Relaxed structures: Zr6C2N

Films of Zr6C2N were cut with (001), (100), (110) or (101) faces. Each has the bulk's composition, and bare surfaces. Indices refer to the conventional cell of the ordered crystal (P42/mnm). On the tetragonal axes of the simpler crystal in which C and N aren't told apart, (001) is of the type {001}, (100) is of the type {100}, (110) is of the type {110} and (101) is of the type {301}. The in-plane lattice was held at the bulk's, and all atoms relaxed.

Zr6C2N (P42/mnm), relaxed in PBEsol:
{"group": "P4_2/mnm", "cell": {"a": 5.424, "c": 9.996}, "sites": [["C", "4e", 0, 0, 0.3328], ["N", "2a", 0, 0, 0], ["Zr", "4f", 0.2043, 0.7957, 0.5], ["Zr", "8j", 0.2026, 0.7974, 0.1644]]}

The (001) surface of Zr6C2N (P42/mnm), 10.0 Å film, relaxed in r2SCAN:
18
Lattice="5.4712 0 0 0 5.4712 0 0 0 21.3403" pbc="T T F"
C 0 0 6.611
Zr 1.503 1.503 6.575
Zr 3.968 3.968 6.575
N 2.736 2.736 8.031
Zr 4.342 1.13 8.185
Zr 1.13 4.342 8.185
Zr 1.624 1.624 9.787
Zr 3.847 3.847 9.787
C 0 0 9.872
C 2.736 2.736 11.468
Zr 4.36 1.111 11.554
Zr 1.111 4.36 11.554
Zr 1.606 1.606 13.155
Zr 3.865 3.865 13.155
N 0 0 13.31
C 2.736 2.736 14.73
Zr 4.238 1.233 14.765
Zr 1.233 4.238 14.765

The (001) surface of Zr6C2N (P42/mnm), 10.0 Å film, relaxed in PBEsol:
18
Lattice="5.4244 0 0 0 5.4244 0 0 0 21.3403" pbc="T T F"
C 0 0 6.642
Zr 1.504 1.504 6.625
Zr 3.92 3.92 6.625
N 2.712 2.712 8.08
Zr 4.304 1.12 8.205
Zr 1.12 4.304 8.205
Zr 1.613 1.613 9.792
Zr 3.812 3.812 9.792
C 0 0 9.874
Zr 4.325 1.099 11.549
C 2.712 2.712 11.466
Zr 1.099 4.325 11.549
Zr 1.592 1.592 13.135
Zr 3.833 3.833 13.135
N 0 0 13.261
Zr 4.216 1.208 14.716
C 2.712 2.712 14.698
Zr 1.208 4.216 14.716

The (100) surface of Zr6C2N (P42/mnm), 10.8 Å film, relaxed in r2SCAN:
36
Lattice="5.4712 0 0 0 10.1144 0 0 0 23.3531" pbc="T T F"
Zr 4.269 1.663 6.74
Zr 4.25 5.057 6.703
Zr 4.269 8.452 6.74
N 5.404 0 7.436
C 5.435 3.358 7.381
C 5.435 6.757 7.381
Zr 1.272 5.057 8.443
Zr 1.274 1.662 8.464
Zr 1.274 8.452 8.464
Zr 3.994 0 9.344
Zr 3.985 3.392 9.325
Zr 3.985 6.722 9.325
C 2.714 1.698 10.315
N 2.717 5.057 10.297
C 2.714 8.417 10.315
Zr 1.487 3.399 11.228
Zr 1.487 6.715 11.228
Zr 1.482 0 11.25
Zr 4.223 1.658 12.125
Zr 4.218 5.057 12.103
Zr 4.223 8.456 12.125
C 5.45 3.359 13.038
C 5.45 6.755 13.038
N 5.452 0 13.056
Zr 1.25 1.665 14.028
Zr 1.258 5.057 14.009
Zr 1.25 8.45 14.028
Zr 4.007 0 14.91
Zr 4.01 3.395 14.889
Zr 4.01 6.719 14.889
N 2.669 5.057 15.917
C 2.699 1.7 15.972
C 2.699 8.415 15.972
Zr 1.534 3.395 16.613
Zr 1.534 6.72 16.613
Zr 1.514 0 16.65

The (100) surface of Zr6C2N (P42/mnm), 10.8 Å film, relaxed in PBEsol:
36
Lattice="5.4244 0 0 0 9.996 0 0 0 23.3531" pbc="T T F"
Zr 4.21 1.639 6.806
Zr 4.191 4.998 6.766
Zr 4.21 8.358 6.806
C 5.397 3.32 7.447
C 5.397 6.676 7.447
N 5.381 0 7.495
Zr 1.28 1.637 8.463
Zr 1.283 4.998 8.453
Zr 1.28 8.359 8.463
Zr 3.99 0 9.396
Zr 3.974 3.352 9.375
Zr 3.974 6.644 9.375
C 2.691 1.674 10.321
N 2.691 4.998 10.3
C 2.691 8.322 10.321
Zr 1.434 0 11.237
Zr 1.443 3.358 11.215
Zr 1.443 6.638 11.215
Zr 4.155 1.64 12.138
Zr 4.147 4.998 12.116
Zr 4.155 8.357 12.138
C 5.403 3.324 13.032
C 5.403 6.672 13.032
N 5.403 0 13.053
Zr 1.262 1.646 13.978
Zr 1.278 4.998 13.957
Zr 1.262 8.35 13.978
Zr 3.995 0 14.901
Zr 3.992 3.361 14.89
Zr 3.992 6.635 14.89
C 2.684 1.678 15.906
N 2.669 4.998 15.858
C 2.684 8.318 15.906
Zr 1.497 3.359 16.547
Zr 1.497 6.637 16.547
Zr 1.479 0 16.587

The (110) surface of Zr6C2N (P42/mnm), 7.7 Å film, relaxed in r2SCAN:
36
Lattice="10.1144 0 0 0 7.7375 0 0 0 19.9699" pbc="T T F"
Zr 0 0 6.614
Zr 3.398 0 6.65
Zr 6.716 0 6.65
C 1.714 0 8.049
C 8.401 0 8.049
Zr 1.649 2.329 8.04
Zr 5.057 2.319 8.008
Zr 8.466 2.329 8.04
C 3.356 3.869 8.02
C 6.759 3.869 8.02
Zr 1.649 5.408 8.04
Zr 5.057 5.418 8.008
Zr 8.466 5.408 8.04
N 5.057 0 8.077
N 0 3.869 8.069
Zr 0 0 9.608
Zr 3.405 0 9.639
Zr 6.709 0 9.639
Zr 3.405 3.869 10.331
Zr 6.709 3.869 10.331
Zr 0 3.869 10.362
N 0 0 11.901
Zr 1.649 1.539 11.93
Zr 8.466 1.539 11.93
C 1.714 3.869 11.921
N 5.057 3.869 11.893
C 8.401 3.869 11.921
Zr 1.649 6.198 11.93
Zr 8.466 6.198 11.93
C 3.356 0 11.95
C 6.759 0 11.95
Zr 5.057 1.549 11.962
Zr 5.057 6.188 11.962
Zr 3.398 3.869 13.32
Zr 6.716 3.869 13.32
Zr 0 3.869 13.356

The (110) surface of Zr6C2N (P42/mnm), 7.7 Å film, relaxed in PBEsol:
36
Lattice="9.996 0 0 0 7.6713 0 0 0 19.9699" pbc="T T F"
Zr 0 0 6.637
Zr 3.357 0 6.675
Zr 6.639 0 6.675
Zr 4.998 2.29 8.037
C 3.319 3.836 8.023
C 6.677 3.836 8.023
Zr 4.998 5.381 8.037
C 1.685 0 8.082
N 4.998 0 8.103
C 8.311 0 8.082
Zr 1.63 2.304 8.061
Zr 8.366 2.304 8.061
N 0 3.836 8.065
Zr 1.63 5.367 8.061
Zr 8.366 5.367 8.061
Zr 0 0 9.624
Zr 3.364 0 9.648
Zr 6.632 0 9.648
Zr 0 3.836 10.346
Zr 3.364 3.836 10.321
Zr 6.632 3.836 10.321
N 0 0 11.905
C 3.319 0 11.947
C 6.677 0 11.947
Zr 1.63 1.532 11.909
Zr 4.998 1.545 11.933
Zr 8.366 1.532 11.909
C 1.685 3.836 11.887
N 4.998 3.836 11.867
C 8.311 3.836 11.887
Zr 1.63 6.14 11.909
Zr 4.998 6.126 11.933
Zr 8.366 6.14 11.909
Zr 0 3.836 13.333
Zr 3.357 3.836 13.295
Zr 6.639 3.836 13.295

The (101) surface of Zr6C2N (P42/mnm), 9.5 Å film, relaxed in r2SCAN:
36
Lattice="11.4993 0 0 0 5.4712 0 0 0 21.2671" pbc="T T F"
Zr 2.135 3.845 6.644
Zr 7.885 4.362 6.644
Zr 4.342 1.252 6.691
Zr 10.092 1.484 6.691
C 6.084 0.044 6.893
C 0.335 2.691 6.893
N 8.951 0.029 8.089
N 3.201 2.707 8.089
Zr 1.382 1.253 8.217
Zr 7.131 1.483 8.217
Zr 5.087 3.981 8.2
Zr 10.837 4.225 8.2
Zr 9.951 1.257 9.836
Zr 4.202 1.479 9.836
Zr 8.044 4.044 9.812
Zr 2.295 4.163 9.812
C 6.123 2.762 9.869
C 0.373 5.444 9.869
C 3.277 0.027 11.398
C 9.027 2.709 11.398
Zr 10.948 3.992 11.431
Zr 5.199 4.215 11.431
Zr 1.356 1.309 11.455
Zr 7.105 1.427 11.455
Zr 4.313 1.246 13.068
Zr 10.063 1.49 13.068
Zr 8.019 3.988 13.05
Zr 2.269 4.219 13.05
N 0.45 2.764 13.178
N 6.199 5.443 13.178
C 3.316 2.78 14.374
C 9.065 5.427 14.374
Zr 7.265 1.109 14.623
Zr 1.515 1.626 14.623
Zr 5.058 3.987 14.576
Zr 10.808 4.219 14.576

The (101) surface of Zr6C2N (P42/mnm), 9.5 Å film, relaxed in PBEsol:
36
Lattice="11.373 0 0 0 5.4244 0 0 0 21.2671" pbc="T T F"
Zr 2.128 3.826 6.687
Zr 7.814 4.31 6.687
Zr 4.253 1.242 6.758
Zr 9.939 1.47 6.758
C 6.02 0.036 6.876
C 0.333 2.676 6.876
N 8.845 0.03 8.154
N 3.158 2.682 8.154
Zr 5.031 3.963 8.215
Zr 10.717 4.174 8.215
Zr 1.336 1.275 8.254
Zr 7.023 1.437 8.254
Zr 9.831 1.241 9.839
Zr 4.145 1.471 9.839
Zr 7.953 4.006 9.807
Zr 2.267 4.131 9.807
C 6.046 2.738 9.877
C 0.36 5.399 9.877
C 3.251 0.025 11.39
C 8.937 2.687 11.39
Zr 10.839 3.953 11.429
Zr 5.152 4.184 11.429
Zr 1.344 1.293 11.46
Zr 7.03 1.419 11.46
Zr 7.961 3.987 13.013
Zr 2.274 4.15 13.013
Zr 4.266 1.251 13.052
Zr 9.953 1.462 13.052
N 0.452 2.743 13.113
N 6.139 5.394 13.113
C 3.277 2.749 14.391
C 8.964 5.388 14.391
Zr 5.044 3.954 14.509
Zr 10.731 4.182 14.509
Zr 7.169 1.114 14.58
Zr 1.483 1.598 14.58
